Relaxed structures: MgGaAs

Films of MgGaAs with (001) faces were cut to different thicknesses. Each has the bulk's composition, and bare surfaces. Indices refer to the conventional cell of the ordered crystal (C2). The in-plane lattice was held at the bulk's, and all atoms relaxed.

MgGaAs (C2), relaxed in PBEsol (GPAW):
{"group": "C2", "cell": {"a": 7.806, "b": 4.575, "c": 7.927, "beta": 108.51}, "sites": [["As", "4c", 0.0843, 0.9962, 0.7851], ["Ga", "4c", 0.1938, 0.0755, 0.5142], ["Mg", "4c", 0.2365, 0.9991, 0.1504]]}

MgGaAs (C2), relaxed in rVV10 (our DFT code):
{"group": "C2", "cell": {"a": 7.895, "b": 4.625, "c": 8.169, "beta": 107.89}, "sites": [["As", "4c", 0.0856, 0.0038, 0.7879], ["Ga", "4c", 0.1942, 0.0613, 0.515], ["Mg", "4c", 0.2354, 0.0057, 0.1475]]}

MgGaAs (C2), relaxed in r2SCAN+D3(BJ)-ATM (our DFT code):
{"group": "C2", "cell": {"a": 7.824, "b": 4.525, "c": 7.892, "beta": 108.52}, "sites": [["As", "4c", 0.0863, 0.0017, 0.7854], ["Ga", "4c", 0.1924, 0.0655, 0.5133], ["Mg", "4c", 0.2328, 0.0037, 0.1502]]}

The (001) surface of MgGaAs (C2), 7.5 Å film, relaxed in r2SCAN (our DFT code):
6
Lattice="4.5409 -0.0217 0 -2.2481 3.9454 0 0 0 18.2332" pbc="T T F"
Mg 3.202 0.636 6.857
As -1.257 3.242 6.881
Ga -0.009 2.512 8.99
Ga 2.127 3.896 9.243
Mg 1.164 1.827 11.377
As -1.166 3.189 11.352

The (001) surface of MgGaAs (C2), 7.5 Å film, relaxed in PBEsol (GPAW):
6
Lattice="4.5244 0.006 0 -2.2159 3.9445 0 0 0 18.2332" pbc="T T F"
Mg 3.155 0.681 6.858
As -1.258 3.26 6.875
Ga 0.015 2.516 8.982
Ga 2.135 3.927 9.251
Mg 1.211 1.817 11.375
As -1.116 3.177 11.359

The (001) surface of MgGaAs (C2), 7.5 Å film, relaxed in rVV10 (our DFT code):
6
Lattice="4.5744 0.0066 0 -2.2399 3.9885 0 0 0 18.2332" pbc="T T F"
Mg 3.235 0.662 6.725
As -1.237 3.276 6.808
Ga 0.026 2.538 8.988
Ga 2.149 3.977 9.245
As -1.163 3.232 11.426
Mg 1.179 1.864 11.508

The (001) surface of MgGaAs (C2), 7.5 Å film, relaxed in r2SCAN+D3(BJ)-ATM (our DFT code):
6
Lattice="4.5196 -0.0203 0 -2.2365 3.9276 0 0 0 18.2332" pbc="T T F"
Mg 3.186 0.635 6.862
As -1.253 3.229 6.884
Ga -0.008 2.501 8.989
Ga 2.118 3.88 9.244
As -1.156 3.172 11.349
Mg 1.161 1.818 11.371

The (001) surface of MgGaAs (C2), 15.0 Å film, relaxed in PBEsol (GPAW) (doubtful: the cell's symmetry or starting geometry may have kept it from a lower structure):
12
Lattice="4.5244 0.006 0 -2.2159 3.9445 0 0 0 25.7274" pbc="T T F"
Mg 3.226 0.637 6.835
As -1.184 3.214 6.885
Ga 0.158 2.438 8.974
Ga 2.206 3.891 9.244
As -1.04 3.128 11.297
Mg 1.257 1.786 11.687
Mg -1.468 3.379 14.04
As 0.828 2.036 14.43
Ga 2.116 1.294 16.483
Ga -0.361 2.741 16.754
As 0.974 1.953 18.842
Mg 3.304 0.591 18.893

The (001) surface of MgGaAs (C2), 15.0 Å film, relaxed in rVV10 (our DFT code) (doubtful: the cell's symmetry or starting geometry may have kept it from a lower structure):
12
Lattice="4.5744 0.0066 0 -2.2399 3.9885 0 0 0 25.7274" pbc="T T F"
Mg 3.265 0.584 6.551
As -1.206 3.195 6.685
Ga 0.206 2.585 8.86
Ga 4.508 0.075 9.104
As -1.138 3.121 11.237
Mg 1.189 1.771 11.686
Mg -1.475 3.327 14.041
As 0.844 1.963 14.491
Ga 2.233 1.405 16.624
Ga -0.283 2.871 16.867
As 0.942 1.94 19.043
Mg 3.286 0.571 19.176

The (001) surface of MgGaAs (C2), 15.0 Å film, relaxed in r2SCAN+D3(BJ)-ATM (our DFT code) (doubtful: the cell's symmetry or starting geometry may have kept it from a lower structure):
12
Lattice="4.5196 -0.0203 0 -2.2365 3.9276 0 0 0 25.7274" pbc="T T F"
Mg 3.205 0.57 6.832
As -1.233 3.16 6.906
Ga 0.162 2.556 9.006
Ga 4.458 0.052 9.233
As -1.166 3.072 11.282
Mg 1.128 1.742 11.705
Mg -1.449 3.247 14.022
As 0.836 1.902 14.446
Ga 2.2 1.371 16.495
Ga -0.266 2.806 16.721
As 0.945 1.887 18.821
Mg 3.267 0.534 18.895

The (001) surface of MgGaAs (C2), 22.5 Å film, relaxed in r2SCAN (our DFT code):
18
Lattice="4.5409 -0.0217 0 -2.2481 3.9454 0 0 0 33.2216" pbc="T T F"
Mg 3.211 0.597 6.798
As -1.246 3.198 6.877
Ga 0.154 2.595 8.986
Ga 4.471 0.08 9.202
As -1.201 3.094 11.257
Mg 1.104 1.761 11.705
Mg -1.332 3.368 13.997
As 0.982 2.03 14.463
Ga 2.134 1.006 16.512
Ga -0.413 2.495 16.71
As 1.044 1.994 18.759
Mg 3.346 0.635 19.224
Mg 0.75 1.968 21.516
As 3.042 0.614 21.964
Ga 4.421 0.109 24.019
Ga 1.943 1.55 24.236
As 3.155 0.626 26.344
Mg -1.299 3.232 26.423

The (001) surface of MgGaAs (C2), 22.5 Å film, relaxed in PBEsol (GPAW):
18
Lattice="4.5244 0.006 0 -2.2159 3.9445 0 0 0 33.2216" pbc="T T F"
Mg 3.182 0.631 6.809
As -1.231 3.205 6.886
Ga 0.209 2.616 8.986
Ga -0.045 0.122 9.221
As -1.148 3.061 11.272
Mg 1.153 1.735 11.708
Mg -1.33 3.398 14.006
As 0.98 2.067 14.462
Ga 2.108 0.969 16.503
Ga -0.432 2.453 16.718
As 1.079 2.009 18.759
Mg 3.372 0.65 19.215
Mg 0.705 1.997 21.513
As 2.99 0.643 21.95
Ga 4.412 0.168 24
Ga 1.936 1.608 24.235
As 3.156 0.641 26.336
Mg -1.253 3.223 26.413

The (001) surface of MgGaAs (C2), 22.5 Å film, relaxed in rVV10 (our DFT code):
18
Lattice="4.5744 0.0066 0 -2.2399 3.9885 0 0 0 33.2216" pbc="T T F"
Mg 3.248 0.607 6.417
As -1.223 3.219 6.555
Ga 0.197 2.628 8.739
Ga 4.503 0.118 8.968
As -1.177 3.119 11.1
Mg 1.151 1.774 11.572
Mg -1.332 3.43 13.892
As 1.003 2.082 14.373
Ga 2.159 1.017 16.497
Ga -0.417 2.522 16.724
As 1.078 2.038 18.848
Mg 3.398 0.666 19.329
Mg 0.737 2.015 21.649
As 3.052 0.648 22.122
Ga 4.463 0.141 24.254
Ga 1.949 1.604 24.482
As 3.162 0.657 26.667
Mg -1.309 3.27 26.805

The (001) surface of MgGaAs (C2), 22.5 Å film, relaxed in r2SCAN+D3(BJ)-ATM (our DFT code):
18
Lattice="4.5196 -0.0203 0 -2.2365 3.9276 0 0 0 33.2216" pbc="T T F"
Mg 3.192 0.598 6.843
As -1.245 3.188 6.921
Ga 0.154 2.592 9.026
Ga 4.45 0.088 9.243
As -1.197 3.074 11.289
Mg 1.097 1.75 11.73
Mg -1.325 3.357 14.013
As 0.977 2.027 14.473
Ga 2.118 0.994 16.513
Ga -0.415 2.474 16.709
As 1.045 1.987 18.749
Mg 3.334 0.635 19.209
Mg 0.744 1.956 21.491
As 3.025 0.607 21.933
Ga 4.407 0.113 23.979
Ga 1.941 1.547 24.196
As 3.147 0.621 26.301
Mg -1.288 3.216 26.379
